Sc3In3Sb2Te4 (P-1)

This crystal was derived from Sc3SbTe2 (Immm) by rearranging the Sb and Te atoms into a pattern of space group C2/c, then replacing 50% of the Sc by In in an ordered pattern.

Method
The geometry is from r2SCAN (VASP, 450 eV cutoff) under symmetry constraints. Values from PBEsol (VASP) and the machine-learned potential SevenNet-l3i5 follow a separate relaxation.

Computing times, on virtual CPUs of a shared Intel Xeon server
Method | k-points | One run
r2SCAN (VASP) | 6×5×6 | not given
r2SCAN (GPAW) | 6×5×6 | 33 min on 8 CPUs
PBEsol (VASP) | 6×5×6 | not given
MGGAC (VASP) | 6×5×6 | not given
SevenNet-l3i5 | n/a | under 1 s on 1 CPU
One run is the wall time to compute the 12-atom cell from scratch, at fixed geometry with those k-points, plus any analysis of its bands, orbitals and charges, which differs between methods.

The density of states is a broadened average over interpolated bands, and can be 20% or more from the value at the Fermi level itself.

Structure
data_Sc3In3Sb2Te4
_symmetry_space_group_name_H-M 'P-1'
_symmetry_Int_Tables_number 2
_cell_length_a 7.391
_cell_length_b 7.483
_cell_length_c 7.646
_cell_angle_alpha 99.72
_cell_angle_beta 117.2
_cell_angle_gamma 101.32
loop_
_atom_site_label
_atom_site_fract_x
_atom_site_fract_y
_atom_site_fract_z
Sc1 0.3295 0.0013 0.1776
In1 0.1919 0.4975 0.3614
Sc2 0.5 0.5 0
In2 0 0 0.5
Sb1 0.4135 0.2345 0.5913
Te1 0.1022 0.2423 0.9419
Te2 0.7178 0.2427 0.2016

Stability
At 0 K, SevenNet-l3i5 finds no imaginary vibration at the zone centre.

Properties
Property | r2SCAN | PBEsol | SevenNet-l3i5
Formation energy (eV/atom) | −0.797 | −0.647 | −0.686
Volume per atom (Å³) | 29.35 | 27.94 | 29.08
Bulk modulus (GPa) | n/a | n/a | 33
Density of states within 0.4 eV of E_F (states/eV per atom) | 0.26 | 0.35 | n/a

It has no band gap in r2SCAN, and the states at the Fermi level are mainly Sc d and In s.